Mg6SnAs (Amm2)

This crystal was built from Mg6SnP (Amm2; itself made from Mg6SnBi by substitution) by replacing P by As.

How was it computed?
We optimised the atoms and lattice with plane-wave PBEsol in VASP, keeping the symmetry. For comparison we relaxed it with the machine-learned potential PET-OMat-S.

Computing times, on virtual CPUs of a shared server
Method | k-points | One run
PBEsol (VASP) | 7×7×7 | 2.7 min on 2 CPUs
rSCAN (VASP) | 7×7×7 | 16 min on 1 CPU
PET-OMat-S | n/a | under 1 s on 1 CPU
One run is the wall time to compute the 8-atom cell from scratch, at fixed geometry with those k-points, plus any analysis of its bands, orbitals and charges, which differs between methods.

The density of states is a broadened average over interpolated bands, and can be 20% or more from the value at the Fermi level itself.

Where are the atoms?
{"space_group": "Amm2 (No. 38)", "abc_angstrom": [5.095, 5.979, 11.553], "angles": [90, 90, 90], "sites": [["Mg", "4d", 0, 0.2559, 0.0974], ["Mg", "2a", 0, 0, 0.3295], ["Mg", "4e", 0.5, 0.2503, 0.4151], ["Mg", "2b", 0.5, 0, 0.1747], ["As", "2b", 0.5, 0, 0.6141], ["Sn", "2a", 0, 0, 0.8567]]}

What does the calculation predict?
Formation energy (eV/atom): PBEsol gives −0.132, PET-OMat-S gives −0.110
Volume per atom (Å³): PBEsol gives 22.00, PET-OMat-S gives 22.51
Bulk modulus (GPa): PET-OMat-S gives 37
Density of states at E_F (states/eV per atom): PBEsol gives 0.38

It has no band gap in PBEsol. Local-orbital LDA in the program CP2K has no result, as its relaxation didn't settle in 14 steps.

What is known of its stability?
At 0 K, PET-OMat-S finds a vibration that is very soft or unstable.